Relaxed structures: HfNiP

In HfNiP, every Hf atom was replaced by Ti, Zr or Ta. Each began in the structure of HfNiP, and the atoms and the lattice relaxed within its symmetry.

HfNiP (P63/mmc), relaxed in r2SCAN (our DFT code):
{"group": "P6_3/mmc", "cell": {"a": 3.704, "c": 7.242}, "sites": [["Hf", "2a", 0, 0, 0], ["Ni", "2c", "1/3", "2/3", 0.25], ["P", "2d", "1/3", "2/3", 0.75]]}

HfNiP (P63/mmc), relaxed in LDA (GPAW):
{"group": "P6_3/mmc", "cell": {"a": 3.675, "c": 7.078}, "sites": [["Hf", "2a", 0, 0, 0], ["Ni", "2c", "1/3", "2/3", 0.25], ["P", "2d", "1/3", "2/3", 0.75]]}

HfNiP (P63/mmc), relaxed in SCAN (VASP):
{"group": "P6_3/mmc", "cell": {"a": 3.688, "c": 7.19}, "sites": [["Hf", "2a", 0, 0, 0], ["Ni", "2c", "1/3", "2/3", 0.25], ["P", "2d", "1/3", "2/3", 0.75]]}

HfNiP (P63/mmc), relaxed in HSE06 (our DFT code):
{"group": "P6_3/mmc", "cell": {"a": 3.706, "c": 7.217}, "sites": [["Hf", "2a", 0, 0, 0], ["Ni", "2c", "1/3", "2/3", 0.25], ["P", "2d", "1/3", "2/3", 0.75]]}

TiNiP (P63/mmc), relaxed in PBEsol (our DFT code):
{"group": "P6_3/mmc", "cell": {"a": 3.663, "c": 6.629}, "sites": [["Ni", "2c", "1/3", "2/3", 0.25], ["P", "2d", "1/3", "2/3", 0.75], ["Ti", "2a", 0, 0, 0]]}

TiNiP (P63/mmc), relaxed in LDA (GPAW):
{"group": "P6_3/mmc", "cell": {"a": 3.638, "c": 6.556}, "sites": [["Ni", "2c", "1/3", "2/3", 0.25], ["P", "2d", "1/3", "2/3", 0.75], ["Ti", "2a", 0, 0, 0]]}

TiNiP (P63/mmc), relaxed in SCAN (VASP):
{"group": "P6_3/mmc", "cell": {"a": 3.651, "c": 6.748}, "sites": [["Ni", "2c", "1/3", "2/3", 0.25], ["P", "2d", "1/3", "2/3", 0.75], ["Ti", "2a", 0, 0, 0]]}

TiNiP (P63/mmc), relaxed in HSE06 (our DFT code):
{"group": "P6_3/mmc", "cell": {"a": 3.653, "c": 6.712}, "sites": [["Ni", "2c", "1/3", "2/3", 0.25], ["P", "2d", "1/3", "2/3", 0.75], ["Ti", "2a", 0, 0, 0]]}

ZrNiP (P63/mmc), relaxed in r2SCAN (our DFT code) (doubtful: two programs disagree under PBEsol):
{"group": "P6_3/mmc", "cell": {"a": 3.729, "c": 7.336}, "sites": [["Ni", "2c", "1/3", "2/3", 0.25], ["P", "2d", "1/3", "2/3", 0.75], ["Zr", "2a", 0, 0, 0]]}

ZrNiP (P63/mmc), relaxed in PBEsol (our DFT code) (doubtful: two programs disagree under PBEsol):
{"group": "P6_3/mmc", "cell": {"a": 3.72, "c": 7.22}, "sites": [["Ni", "2c", "1/3", "2/3", 0.25], ["P", "2d", "1/3", "2/3", 0.75], ["Zr", "2a", 0, 0, 0]]}

ZrNiP (P63/mmc), relaxed in LDA (GPAW):
{"group": "P6_3/mmc", "cell": {"a": 3.694, "c": 7.153}, "sites": [["Ni", "2c", "1/3", "2/3", 0.25], ["P", "2d", "1/3", "2/3", 0.75], ["Zr", "2a", 0, 0, 0]]}

ZrNiP (P63/mmc), relaxed in SCAN (VASP):
{"group": "P6_3/mmc", "cell": {"a": 3.718, "c": 7.326}, "sites": [["Ni", "2c", "1/3", "2/3", 0.25], ["P", "2d", "1/3", "2/3", 0.75], ["Zr", "2a", 0, 0, 0]]}

ZrNiP (P63/mmc), relaxed in HSE06 (our DFT code):
{"group": "P6_3/mmc", "cell": {"a": 3.724, "c": 7.27}, "sites": [["Ni", "2c", "1/3", "2/3", 0.25], ["P", "2d", "1/3", "2/3", 0.75], ["Zr", "2a", 0, 0, 0]]}

TaNiP (P63/mmc), relaxed in PBEsol (our DFT code):
{"group": "P6_3/mmc", "cell": {"a": 3.641, "c": 6.843}, "sites": [["Ni", "2c", "1/3", "2/3", 0.25], ["P", "2d", "1/3", "2/3", 0.75], ["Ta", "2a", 0, 0, 0]]}

TaNiP (P63/mmc), relaxed in LDA (GPAW):
{"group": "P6_3/mmc", "cell": {"a": 3.619, "c": 6.79}, "sites": [["Ni", "2c", "1/3", "2/3", 0.25], ["P", "2d", "1/3", "2/3", 0.75], ["Ta", "2a", 0, 0, 0]]}

TaNiP (P63/mmc), relaxed in SCAN (VASP):
{"group": "P6_3/mmc", "cell": {"a": 3.633, "c": 6.872}, "sites": [["Ni", "2c", "1/3", "2/3", 0.25], ["P", "2d", "1/3", "2/3", 0.75], ["Ta", "2a", 0, 0, 0]]}

TaNiP (P63/mmc), relaxed in HSE06 (our DFT code):
{"group": "P6_3/mmc", "cell": {"a": 3.636, "c": 6.877}, "sites": [["Ni", "2c", "1/3", "2/3", 0.25], ["P", "2d", "1/3", "2/3", 0.75], ["Ta", "2a", 0, 0, 0]]}

TaNiP (P63/mmc), held on the lattice of HfNiP, spin-polarized, relaxed in r2SCAN (our DFT code):
{"group": "P6_3/mmc", "cell": {"a": 3.704, "c": 7.242}, "sites": [["Ni", "2c", "1/3", "2/3", 0.25], ["P", "2d", "1/3", "2/3", 0.75], ["Ta", "2a", 0, 0, 0]]}

TaNiP (P63/mmc), held on the lattice of HfNiP, spin-polarized, relaxed in PBEsol (our DFT code):
{"group": "P6_3/mmc", "cell": {"a": 3.7, "c": 7.146}, "sites": [["Ni", "2c", "1/3", "2/3", 0.25], ["P", "2d", "1/3", "2/3", 0.75], ["Ta", "2a", 0, 0, 0]]}

TaNiP (P63/mmc), held on the lattice of HfNiP, spin-polarized, relaxed in LDA (GPAW):
{"group": "P6_3/mmc", "cell": {"a": 3.675, "c": 7.078}, "sites": [["Ni", "2c", "1/3", "2/3", 0.25], ["P", "2d", "1/3", "2/3", 0.75], ["Ta", "2a", 0, 0, 0]]}

TaNiP (P63/mmc), held on the lattice of HfNiP, spin-polarized, relaxed in SCAN (VASP):
{"group": "P6_3/mmc", "cell": {"a": 3.688, "c": 7.192}, "sites": [["Ni", "2c", "1/3", "2/3", 0.25], ["P", "2d", "1/3", "2/3", 0.75], ["Ta", "2a", 0, 0, 0]]}
